Relaxed structures: BaCu4As2

Biaxial strain was applied to BaCu4As2 in the (100) plane. Positive strain is tensile. Indices refer to the conventional cell of the ordered crystal (Cmmm). The atoms and the rest of the lattice relaxed, so that the only stress is the imposed one.

BaCu4As2 (Cmmm), relaxed in HSE12s+SOC:
{"group": "Cmmm", "cell": {"a": 4.176, "b": 15.005, "c": 4.262}, "sites": [["As", "4j", 0, 0.3806, 0.5], ["Ba", "2a", 0, 0, 0], ["Cu", "4i", 0, 0.3075, 0], ["Cu", "4j", 0, 0.2025, 0.5]]}

BaCu4As2 (Cmmm), -1.2% biaxial strain in the (100) plane, relaxed in r2SCAN:
{"group": "Cmmm", "cell": {"a": 4.114, "b": 15.151, "c": 4.075}, "sites": [["As", "4j", 0, 0.3815, 0.5], ["Ba", "2a", 0, 0, 0], ["Cu", "4i", 0, 0.3011, 0], ["Cu", "4j", 0, 0.2023, 0.5]]}

BaCu4As2 (Cmmm), -1.2% biaxial strain in the (100) plane, relaxed in PBEsol:
{"group": "Cmmm", "cell": {"a": 4.098, "b": 14.704, "c": 4.049}, "sites": [["As", "4j", 0, 0.3853, 0.5], ["Ba", "2a", 0, 0, 0], ["Cu", "4i", 0, 0.3017, 0], ["Cu", "4j", 0, 0.2002, 0.5]]}

BaCu4As2 (Cmmm), -1.2% biaxial strain in the (100) plane, relaxed in HSE06:
{"group": "Cmmm", "cell": {"a": 4.182, "b": 14.788, "c": 4.192}, "sites": [["As", "4j", 0, 0.3821, 0.5], ["Ba", "2a", 0, 0, 0], ["Cu", "4i", 0, 0.3052, 0], ["Cu", "4j", 0, 0.2015, 0.5]]}

BaCu4As2 (Cmmm), -1.2% biaxial strain in the (100) plane, relaxed in HSE12s+SOC:
{"group": "Cmmm", "cell": {"a": 4.198, "b": 14.831, "c": 4.21}, "sites": [["As", "4j", 0, 0.3819, 0.5], ["Ba", "2a", 0, 0, 0], ["Cu", "4i", 0, 0.3068, 0], ["Cu", "4j", 0, 0.2017, 0.5]]}

BaCu4As2 (Cmmm), +1.2% biaxial strain in the (100) plane, relaxed in r2SCAN:
{"group": "Cmmm", "cell": {"a": 4.056, "b": 15.519, "c": 4.174}, "sites": [["As", "4j", 0, 0.3793, 0.5], ["Ba", "2a", 0, 0, 0], ["Cu", "4i", 0, 0.302, 0], ["Cu", "4j", 0, 0.2043, 0.5]]}

BaCu4As2 (Cmmm), +1.2% biaxial strain in the (100) plane, relaxed in PBEsol:
{"group": "Cmmm", "cell": {"a": 4.041, "b": 15.061, "c": 4.148}, "sites": [["As", "4j", 0, 0.3828, 0.5], ["Ba", "2a", 0, 0, 0], ["Cu", "4i", 0, 0.3023, 0], ["Cu", "4j", 0, 0.2023, 0.5]]}

BaCu4As2 (Cmmm), +1.2% biaxial strain in the (100) plane, relaxed in HSE06:
{"group": "Cmmm", "cell": {"a": 4.144, "b": 15.147, "c": 4.294}, "sites": [["As", "4j", 0, 0.3797, 0.5], ["Ba", "2a", 0, 0, 0], ["Cu", "4i", 0, 0.3067, 0], ["Cu", "4j", 0, 0.203, 0.5]]}

BaCu4As2 (Cmmm), +1.2% biaxial strain in the (100) plane, relaxed in HSE12s+SOC:
{"group": "Cmmm", "cell": {"a": 4.157, "b": 15.191, "c": 4.313}, "sites": [["As", "4j", 0, 0.3795, 0.5], ["Ba", "2a", 0, 0, 0], ["Cu", "4i", 0, 0.3083, 0], ["Cu", "4j", 0, 0.2033, 0.5]]}

BaCu4As2 (Cmmm), +2.4% biaxial strain in the (100) plane, relaxed in r2SCAN:
{"group": "Cmmm", "cell": {"a": 4.027, "b": 15.703, "c": 4.223}, "sites": [["As", "4j", 0, 0.3784, 0.5], ["Ba", "2a", 0, 0, 0], ["Cu", "4i", 0, 0.3024, 0], ["Cu", "4j", 0, 0.2052, 0.5]]}

BaCu4As2 (Cmmm), +2.4% biaxial strain in the (100) plane, relaxed in PBEsol:
{"group": "Cmmm", "cell": {"a": 4.012, "b": 15.24, "c": 4.197}, "sites": [["As", "4j", 0, 0.3817, 0.5], ["Ba", "2a", 0, 0, 0], ["Cu", "4i", 0, 0.3027, 0], ["Cu", "4j", 0, 0.2033, 0.5]]}

BaCu4As2 (Cmmm), +2.4% biaxial strain in the (100) plane, relaxed in HSE06:
{"group": "Cmmm", "cell": {"a": 4.129, "b": 15.327, "c": 4.345}, "sites": [["As", "4j", 0, 0.3786, 0.5], ["Ba", "2a", 0, 0, 0], ["Cu", "4i", 0, 0.3075, 0], ["Cu", "4j", 0, 0.2037, 0.5]]}

BaCu4As2 (Cmmm), +2.4% biaxial strain in the (100) plane, relaxed in HSE12s+SOC:
{"group": "Cmmm", "cell": {"a": 4.142, "b": 15.371, "c": 4.364}, "sites": [["As", "4j", 0, 0.3783, 0.5], ["Ba", "2a", 0, 0, 0], ["Cu", "4i", 0, 0.3091, 0], ["Cu", "4j", 0, 0.2041, 0.5]]}

BaCu4As2 (Cmmm), +2.4% biaxial strain in the (100) plane, other dimensions held, relaxed in r2SCAN:
{"group": "Cmmm", "cell": {"a": 4.086, "b": 15.703, "c": 4.223}, "sites": [["As", "4j", 0, 0.3776, 0.5], ["Ba", "2a", 0, 0, 0], ["Cu", "4i", 0, 0.3019, 0], ["Cu", "4j", 0, 0.2052, 0.5]]}

BaCu4As2 (Cmmm), +2.4% biaxial strain in the (100) plane, other dimensions held, relaxed in PBEsol:
{"group": "Cmmm", "cell": {"a": 4.069, "b": 15.24, "c": 4.197}, "sites": [["As", "4j", 0, 0.3808, 0.5], ["Ba", "2a", 0, 0, 0], ["Cu", "4i", 0, 0.3021, 0], ["Cu", "4j", 0, 0.2033, 0.5]]}

BaCu4As2 (Cmmm), +2.4% biaxial strain in the (100) plane, other dimensions held, relaxed in HSE06:
{"group": "Cmmm", "cell": {"a": 4.162, "b": 15.327, "c": 4.345}, "sites": [["As", "4j", 0, 0.3781, 0.5], ["Ba", "2a", 0, 0, 0], ["Cu", "4i", 0, 0.3073, 0], ["Cu", "4j", 0, 0.2038, 0.5]]}

BaCu4As2 (Cmmm), +2.4% biaxial strain in the (100) plane, other dimensions held, relaxed in HSE12s+SOC:
{"group": "Cmmm", "cell": {"a": 4.176, "b": 15.371, "c": 4.364}, "sites": [["As", "4j", 0, 0.3779, 0.5], ["Ba", "2a", 0, 0, 0], ["Cu", "4i", 0, 0.309, 0], ["Cu", "4j", 0, 0.2042, 0.5]]}
